Crystal record: Mo4AlSe8 (R3m)

Mo4AlSe8 was built from Mo4GaSe8 (F-43m) by replacing Ga by Al, then relaxing it anew from a structure of space group R3m.

How was it computed?
Structure relaxed by PBE in the program VASP. Also run on that structure: SCAN (VASP).

Computing times, on virtual CPUs of a shared server
Method | k-points | One run
PBE (VASP) | 5×5×5 | 2.7 min on 4 CPUs
SCAN (VASP) | 5×5×5 | 3.7 min on 12 CPUs
One run is the wall time to compute the 13-atom cell from scratch, at fixed geometry with those k-points, plus any analysis of its bands, orbitals and charges, which differs between methods.

The spins were started parallel, and another order may lie lower.

Where are the atoms?
The crystal is trigonal (R3m). Its primitive cell in extended XYZ format, in Å:
13
Lattice="3.6574 2.1116 5.8668 -3.6574 2.1116 5.8668 0 -4.2232 5.8668" pbc="T T T"
Al 0 0 17.592
Se 1.661 -0.959 12.484
Se 0 -2.312 9.541
Se 0 1.918 12.484
Se -1.661 -0.959 12.484
Se 0 0 6.416
Se 0 0 15.168
Se 2.003 1.156 9.541
Se -2.003 1.156 9.541
Mo -1.48 -0.854 8.198
Mo 0 1.709 8.198
Mo 0 0 10.455
Mo 1.48 -0.854 8.198

What is known of its stability?
The machine-learned potential PET-OMat-S relaxes the crystal into a higher symmetry, or very nearly so.

What does the calculation predict?
Method | Band gap (eV) | Formation energy (eV/atom) | Spin moment per atom (μB) | Volume per atom (Å³)
PBE | 0.19 | −0.632 | 0.08 | 20.91
SCAN | 0.40 | n/a | 0.08 | n/a

The PBE gap is so narrow that the bands may be crossed or inverted.